Relaxed structures: TiBr3

Sheets with different numbers of (001) layers were taken from layered TiBr3, stacked as in the bulk. Each sheet stands free in vacuum, and its atoms and in-plane lattice relaxed.

TiBr3 (P-1), spin-polarized, relaxed in PBE+D3(BJ) (GPAW):
{"group": "P-1", "cell": {"a": 6.258, "b": 6.305, "c": 7.175, "alpha": 63.99, "beta": 64.27, "gamma": 60.32}, "sites": [["Br", "2i", 0.0837, 0.2457, 0.7509], ["Br", "2i", 0.2558, 0.076, 0.2498], ["Br", "2i", 0.4148, 0.5775, 0.7685], ["Ti", "2i", 0.324, 0.8514, 0.9998]]}

A sheet of TiBr3 (P-1), 1 layer, spin-polarized, relaxed in PBE+D3(BJ) (GPAW):
8
Lattice="6.2651 -0.0042 0 -3.1289 5.4938 0 0 0 16.0942" pbc="T T F"
Br 5.758 0.868 6.482
Br -0.505 4.62 6.482
Br 2.577 2.744 6.624
Ti 1.567 0.802 8.047
Ti 1.569 4.688 8.047
Br 0.559 2.745 9.47
Br 3.641 0.869 9.612
Br -2.622 4.622 9.612

A sheet of TiBr3 (P-1), 2 layers, spin-polarized, relaxed in PBE+D3(BJ) (GPAW):
16
Lattice="6.2609 -0.003 0 -3.1257 5.4843 0 0 0 22.2967" pbc="T T F"
Br 5.755 0.875 6.464
Br -0.501 4.615 6.462
Br 2.579 2.743 6.593
Ti 1.567 0.811 8.025
Ti 1.572 4.677 8.025
Br 0.558 2.746 9.454
Br 3.645 0.878 9.578
Br -2.61 4.605 9.575
Br -0.501 0.969 12.719
Br 2.628 2.726 12.722
Br -0.54 4.585 12.842
Ti 1.577 1.035 14.271
Ti 4.707 2.651 14.272
Br -2.561 4.587 15.704
Br 3.65 0.968 15.833
Br 0.52 2.715 15.835
